Relaxed structures: Ta2VC3

Films of Ta2VC3 with (110) faces were cut to different thicknesses. Each has the bulk's composition, and bare surfaces. Indices refer to the conventional cell of the ordered crystal (I4/mmm). On the cubic axes of the simpler crystal in which V and Ta aren't told apart, (110) is of the type {100}. The in-plane lattice was held at the bulk's, and all atoms relaxed.

Ta2VC3 (I4/mmm), relaxed in PBEsol (VASP):
{"group": "I4/mmm", "cell": {"a": 3.084, "c": 13.105}, "sites": [["C", "2a", 0, 0, 0], ["C", "4e", 0, 0, 0.3356], ["Ta", "4e", 0, 0, 0.1609], ["V", "2b", 0, 0, 0.5]]}

The (110) surface of Ta2VC3 (I4/mmm), 4.4 Å film, relaxed in PBEsol (VASP):
12
Lattice="4.3612 0 0 -2.1806 6.5524 0 0 0 15.1806" pbc="T T F"
C 2.181 0 6.503
C 0 2.14 6.484
C 2.181 4.412 6.484
Ta 2.181 2.148 6.58
Ta 0 4.404 6.58
V 0 0 6.667
V 2.181 0 8.513
Ta 0 2.148 8.6
Ta 2.181 4.404 8.6
C 0 0 8.677
C 2.181 2.14 8.697
C 0 4.412 8.697

The (110) surface of Ta2VC3 (I4/mmm), 6.5 Å film, relaxed in PBEsol (VASP):
18
Lattice="4.3612 0 0 -2.1806 6.5524 0 0 0 17.3611" pbc="T T F"
C 0 2.137 6.416
C 2.181 4.415 6.416
C 2.181 0 6.504
Ta 2.181 2.148 6.618
Ta 0 4.405 6.618
V 0 0 6.728
C 0 0 8.681
V 2.181 0 8.681
Ta 0 2.12 8.681
C 2.181 2.166 8.681
C 0 4.387 8.681
Ta 2.181 4.432 8.681
V 0 0 10.633
Ta 2.181 2.148 10.743
Ta 0 4.405 10.743
C 2.181 0 10.857
C 0 2.137 10.945
C 2.181 4.415 10.945

The (110) surface of Ta2VC3 (I4/mmm), 8.7 Å film, relaxed in PBEsol (VASP):
24
Lattice="4.3612 0 0 -2.1806 6.5524 0 0 0 19.5417" pbc="T T F"
C 0 2.137 6.446
C 2.181 4.415 6.446
C 2.181 0 6.526
Ta 2.181 2.149 6.604
Ta 0 4.404 6.604
V 0 0 6.734
C 2.181 2.159 8.635
C 0 4.394 8.635
C 0 0 8.674
Ta 0 2.114 8.731
Ta 2.181 4.438 8.731
V 2.181 0 8.783
V 0 0 10.759
Ta 2.181 2.114 10.811
Ta 0 4.438 10.811
C 2.181 0 10.868
C 0 2.159 10.906
C 2.181 4.394 10.906
V 2.181 0 12.808
Ta 0 2.149 12.938
Ta 2.181 4.404 12.938
C 0 0 13.016
C 2.181 2.137 13.095
C 0 4.415 13.095
